Relaxed structures: WMoO6

In WMoO6, every Mo atom was replaced by S, Se or Te. Each began in the structure of WMoO6, and the atoms and the lattice relaxed within its symmetry.

WMoO6 (Cmm2), relaxed in r2SCAN (VASP):
{"group": "Cmm2", "cell": {"a": 10.719, "b": 10.742, "c": 3.913}, "sites": [["Mo", "4d", 0.2273, 0.5, 0.0668], ["O", "4d", 0.2427, 0.5, 0.506], ["O", "4e", 0, 0.2442, 0.4887], ["O", "8f", 0.1214, 0.3735, 0.0052], ["O", "8f", 0.1282, 0.1215, 0.9931], ["W", "4e", 0, 0.2283, 0.9419]]}

WSO6 (P4mm), unstable to distortion according to a learned potential, relaxed in r2SCAN (VASP):
{"group": "P4mm", "cell": {"a": 4.834, "c": 4.128}, "sites": [["O", "1a", 0, 0, 0.509], ["O", "1b", 0.5, 0.5, 0.4521], ["O", "4d", 0.2731, 0.2731, 0.9998], ["S", "1b", 0.5, 0.5, 0.1088], ["W", "1a", 0, 0, 0.9311]]}

WSO6 (P4mm), unstable to distortion according to a learned potential, relaxed in PBEsol (Quantum ESPRESSO):
{"group": "P4mm", "cell": {"a": 4.831, "c": 4.101}, "sites": [["O", "1a", 0, 0, 0.5082], ["O", "1b", 0.5, 0.5, 0.456], ["O", "4d", 0.2723, 0.2723, 0.9989], ["S", "1b", 0.5, 0.5, 0.1083], ["W", "1a", 0, 0, 0.932]]}

WSeO6 (P4mm), unstable to distortion according to a learned potential, relaxed in r2SCAN (VASP):
{"group": "P4mm", "cell": {"a": 5.037, "c": 4.154}, "sites": [["O", "1a", 0, 0, 0.5047], ["O", "1b", 0.5, 0.5, 0.4858], ["O", "4d", 0.2616, 0.2616, 0.9963], ["Se", "1b", 0.5, 0.5, 0.1017], ["W", "1a", 0, 0, 0.9228]]}

WSeO6 (P4mm), unstable to distortion according to a learned potential, relaxed in PBEsol (Quantum ESPRESSO):
{"group": "P4mm", "cell": {"a": 5.045, "c": 4.075}, "sites": [["O", "1a", 0, 0, 0.5008], ["O", "1b", 0.5, 0.5, 0.4903], ["O", "4d", 0.2606, 0.2606, 0.9958], ["Se", "1b", 0.5, 0.5, 0.0986], ["W", "1a", 0, 0, 0.927]]}

WTeO6 (P4mm), unstable to distortion according to a learned potential, relaxed in r2SCAN (VASP):
{"group": "P4mm", "cell": {"a": 5.33, "c": 3.807}, "sites": [["O", "1a", 0, 0, 0.4986], ["O", "1b", 0.5, 0.5, 0.5054], ["O", "4d", 0.2506, 0.2506, 0.0058], ["Te", "1b", 0.5, 0.5, 0.0061], ["W", "1a", 0, 0, 0.9667]]}

WTeO6 (P4mm), unstable to distortion according to a learned potential, relaxed in PBEsol (Quantum ESPRESSO):
{"group": "P4mm", "cell": {"a": 5.349, "c": 3.832}, "sites": [["O", "1a", 0, 0, 0.4994], ["O", "1b", 0.5, 0.5, 0.5054], ["O", "4d", 0.2482, 0.2482, 0.0071], ["Te", "1b", 0.5, 0.5, 0.0059], ["W", "1a", 0, 0, 0.961]]}

WSeO6 (Cmm2), held on the lattice of WMoO6, relaxed in r2SCAN (VASP):
{"group": "Cmm2", "cell": {"a": 10.724, "b": 10.748, "c": 3.908}, "sites": [["O", "4d", 0.2314, 0, 0.4847], ["O", "4e", 0, 0.252, 0.4906], ["O", "8f", 0.1272, 0.1233, 0.9824], ["O", "8f", 0.1287, 0.3808, 0.0081], ["Se", "4d", 0.2211, 0.5, 0.0925], ["W", "4e", 0, 0.2276, 0.9513]]}

WSeO6 (Cmm2), held on the lattice of WMoO6, relaxed in PBEsol (Quantum ESPRESSO):
{"group": "Cmm2", "cell": {"a": 10.686, "b": 10.708, "c": 3.884}, "sites": [["O", "4d", 0.2306, 0, 0.4826], ["O", "4e", 0, 0.2518, 0.4919], ["O", "8f", 0.1261, 0.3802, 0.0121], ["O", "8f", 0.1266, 0.125, 0.9844], ["Se", "4d", 0.2247, 0.5, 0.077], ["W", "4e", 0, 0.2321, 0.9557]]}
